Monoclinic Li3CrGe2 from first principles

The starting structure is that of LiGe (I41/amd), with the Ge on one of its sites replaced by Cr.

Method
VASP relaxed the atoms and the lattice in PBE, with PBE PAW potentials (Li_sv, Cr_pv, Ge_d), a 520 eV cutoff, Gaussian smearing of 0.1 eV and 4×4×4 k-points along the computed cell's own vectors. The spins are collinear and spin–orbit coupling is left out, so no moment has an orbital part. An atom's moment is the part within a sphere round it, so the atoms' moments needn't add up to the cell's. In a test, such moments on V to Ni lay typically 0.2 to 0.4 μB from measured ordered moments. In a test, a search of spin orders like the one below ended with antiparallel spins for three in four known antiferromagnets, and with parallel ones for seven in eight ferromagnets.

Computing times, on virtual CPUs of a shared Intel Xeon server
Method | k-points | Work | Runs | Total CPU time
PBE (VASP) | 4×4×4 | 1 cell of 24 atoms, relaxed | 30 | 20 h
A total includes any relaxation, mostly from another method's geometry, and further runs for band edges, spin states, other properties or references, whose cells and meshes can differ.

A machine-learned potential finds that the relaxed structure, once disturbed, distorts and gains about 68 meV per atom or more. The atoms moved far, or the cell changed much in shape, as it relaxed. So its bonds may not be those of the starting structure. The PBE formation energy is against the pure elements, each relaxed by the same method, and has no fitted corrections. In a test on known compounds, such values lay typically 0.05 eV per atom from measured enthalpies, and over 0.18 in one case of ten. It doesn't show whether the crystal is stable against other compounds.

Structure
The crystal is monoclinic (C2/c). Its 24-atom cell in fractional coordinates:
a, b, c = 5.626, 8.237, 8.85 Å; α, β, γ = 62.48°, 90°, 90°
Li 0.0275 0 0
Li 0.2225 0 0.5
Li 0.2656 0.1664 0.1646
Li 0.4844 0.6664 0.6646
Li 0.4844 0.3336 0.3354
Li 0.2656 0.8336 0.8354
Li 0.5275 0.5 0
Li 0.7225 0.5 0.5
Li 0.7656 0.6664 0.1646
Li 0.9844 0.1664 0.6646
Li 0.9844 0.8336 0.3354
Li 0.7656 0.3336 0.8354
Cr 0.7254 0 0.5
Cr 0.5246 0 0
Cr 0.2254 0.5 0.5
Cr 0.0246 0.5 0
Ge 0.7646 0.8305 0.835
Ge 0.4854 0.8305 0.335
Ge 0.4854 0.1695 0.665
Ge 0.7646 0.1695 0.165
Ge 0.2646 0.3305 0.835
Ge 0.9854 0.3305 0.335
Ge 0.9854 0.6695 0.665
Ge 0.2646 0.6695 0.165

Spin moments in μB, in the same order of atoms:
PBE: 0.00 0.00 0.00 0.00 0.00 0.00 0.00 0.00 0.00 0.00 0.00 0.00 3.28 3.28 −3.28 −3.28 −0.04 −0.04 −0.04 −0.04 0.04 0.04 0.04 0.04

Results
Property | Method and value
Net spin moment of the 24-atom cell | PBE gives 0.00 μB
Formation energy | PBE gives −0.083 eV/atom
Volume | PBE gives 15.15 Å³ per atom

In PBE the state given has antiparallel spins that cancel, and no gap or one of under 0.1 eV. Its spins started with sizes of 3 μB on Cr. The cell was doubled to hold this order. The crystal was first relaxed from a start with parallel spins, and two other patterns of signs were then tried at that geometry. The lower lay 11 meV per atom of Cr below the first state, so it was relaxed in its turn and is the one given. The first had parallel spins, with a net moment of 16.18 μB for this cell. An order that wasn't tried may lie lower. The relaxation kept the symmetry of the atoms and their starting spins. Any distortions of under 0.02 Å were then averaged out. The crystal started in the space group I41/amd and ended in C2/c. That change may belong to this one state at 0 K, and need not be seen in a sample.